Relaxed structures: TiMo3S8

The amount of Nb in TiMo3S8 was varied, by putting it in place of one Mo atom (site 2 of 2) in cells of 48 and 24 atoms. In each cell the atoms and the lattice relaxed.

TiMo3S8 (P-6m2), relaxed in r2SCAN+rVV10 (VASP):
{"group": "P-6m2", "cell": {"a": 3.21, "c": 24.637}, "sites": [["Mo", "1b", 0, 0, 0.5], ["Mo", "2h", "1/3", "2/3", 0.25], ["S", "2g", 0, 0, 0.1874], ["S", "2g", 0, 0, 0.3127], ["S", "2h", "1/3", "2/3", 0.062], ["S", "2h", "1/3", "2/3", 0.4373], ["Ti", "1a", 0, 0, 0]]}

Nb substituting for Mo (site 2 of 2) in TiMo3S8 (P-6m2), 8.33% Nb, relaxed in r2SCAN+rVV10 (VASP):
{"group": "P-6m2", "cell": {"a": 6.449, "c": 24.485}, "sites": [["Mo", "2i", "2/3", "1/3", 0.2508], ["Mo", "3k", 0.0013, 0.5006, 0.5], ["Mo", "6n", 0.1667, 0.3334, 0.2508], ["Nb", "1b", 0, 0, 0.5], ["S", "2g", 0, 0, 0.188], ["S", "2g", 0, 0, 0.3136], ["S", "2i", "2/3", "1/3", 0.0622], ["S", "2i", "2/3", "1/3", 0.4378], ["S", "6n", 0.0001, 0.5, 0.3136], ["S", "6n", 0.1667, 0.3333, 0.0622], ["S", "6n", 0.1691, 0.3382, 0.4368], ["S", "6n", 0.5, 0, 0.188], ["Ti", "1a", 0, 0, 0], ["Ti", "3j", 0, 0.5, 0]]}

Nb substituting for Mo (site 2 of 2) in TiMo3S8 (P-6m2), 8.33% Nb, relaxed in rev-vdW-DF2 (VASP):
{"group": "P-6m2", "cell": {"a": 6.43, "c": 24.265}, "sites": [["Mo", "2i", "2/3", "1/3", 0.2504], ["Mo", "3k", 0.0013, 0.5007, 0.5], ["Mo", "6n", 0.1667, 0.3334, 0.2504], ["Nb", "1b", 0, 0, 0.5], ["S", "2g", 0, 0, 0.1864], ["S", "2g", 0, 0, 0.3142], ["S", "2i", "2/3", "1/3", 0.0632], ["S", "2i", "2/3", "1/3", 0.4367], ["S", "6n", 0.0001, 0.5, 0.3142], ["S", "6n", "1/6", 0.3333, 0.0632], ["S", "6n", 0.1691, 0.3381, 0.4356], ["S", "6n", 0.5, 0, 0.1864], ["Ti", "1a", 0, 0, 0], ["Ti", "3j", 0, 0.5, 0]]}

Nb substituting for Mo (site 2 of 2) in TiMo3S8 (P-6m2), 16.7% Nb, relaxed in r2SCAN+rVV10 (VASP):
{"group": "P-6m2", "cell": {"a": 3.231, "c": 49.14}, "sites": [["Mo", "1b", 0, 0, 0.5], ["Mo", "2h", "1/3", "2/3", 0.1253], ["Mo", "2h", "1/3", "2/3", 0.3749], ["Nb", "1a", 0, 0, 0], ["S", "2g", 0, 0, 0.094], ["S", "2g", 0, 0, 0.1565], ["S", "2g", 0, 0, 0.3436], ["S", "2g", 0, 0, 0.4062], ["S", "2h", "1/3", "2/3", 0.0323], ["S", "2h", "1/3", "2/3", 0.2191], ["S", "2h", "1/3", "2/3", 0.281], ["S", "2h", "1/3", "2/3", 0.4687], ["Ti", "2g", 0, 0, 0.25]]}

Nb substituting for Mo (site 2 of 2) in TiMo3S8 (P-6m2), 16.7% Nb, relaxed in rev-vdW-DF2 (VASP):
{"group": "P-6m2", "cell": {"a": 3.221, "c": 48.708}, "sites": [["Mo", "1b", 0, 0, 0.5], ["Mo", "2h", "1/3", "2/3", 0.1254], ["Mo", "2h", "1/3", "2/3", 0.3747], ["Nb", "1a", 0, 0, 0], ["S", "2g", 0, 0, 0.0936], ["S", "2g", 0, 0, 0.1572], ["S", "2g", 0, 0, 0.3428], ["S", "2g", 0, 0, 0.4065], ["S", "2h", "1/3", "2/3", 0.0329], ["S", "2h", "1/3", "2/3", 0.2185], ["S", "2h", "1/3", "2/3", 0.2814], ["S", "2h", "1/3", "2/3", 0.4682], ["Ti", "2g", 0, 0, 0.2499]]}
